TiCoPt2Al2 (Amm2)

The starting structure is that of TiAl2 (Cmmm), with 1/2 of the Ti replaced by Co and 1/2 of the Al replaced by Pt in one ordered arrangement.

The DFT code relaxed the cell in PBE, with the DFT code's soft PAW datasets, plane waves to 420 eV, Gaussian smearing of 0.1 eV. That geometry also served for r2SCAN. A copy was also relaxed with the machine-learned potential PET-OMat-S.

Computing times, on virtual CPUs of a shared Intel Xeon (Granite Rapids) server
Method | k-points | One run
PBE | 10×11×11 | 88 s on 8 CPUs
r2SCAN | 10×11×11 | 3.9 min on 8 CPUs
PET-OMat-S | n/a | under 1 s on 1 CPU
One run is the wall time to compute the 6-atom cell from scratch, at fixed geometry with those k-points, plus any analysis of its bands, orbitals and charges, which differs between methods.

The density of states is a broadened average over interpolated bands, and can be 20% or more from the value at the Fermi level itself. The spins were started parallel, and another order may lie lower.

{"space_group": "Amm2 (No. 38)", "abc_angstrom": [3.96, 3.884, 11.149], "angles": [90, 90, 90], "sites": [["Al", "2a", 0, 0, 0.5072], ["Al", "2b", 0.5, 0, 0.011], ["Ti", "2a", 0, 0, 0.8151], ["Co", "2a", 0, 0, 0.1576], ["Pt", "2b", 0.5, 0, 0.664], ["Pt", "2b", 0.5, 0, 0.3452]]}

Property | PBE | PET-OMat-S | r2SCAN
Formation energy (eV/atom) | −0.742 | −0.760 | n/a
Spin moment per atom (μB) | 0.02 | n/a | 0.17
Volume per atom (Å³) | 14.29 | 14.24 | n/a
Bulk modulus (GPa) | n/a | 176 | n/a
Density of states at E_F (states/eV per atom) | 0.74 | n/a | 0.51

It has no band gap in PBE, and the states at the Fermi level are mainly Ti d and Co d.

At 0 K, PET-OMat-S finds no imaginary vibration in a supercell of 48 atoms.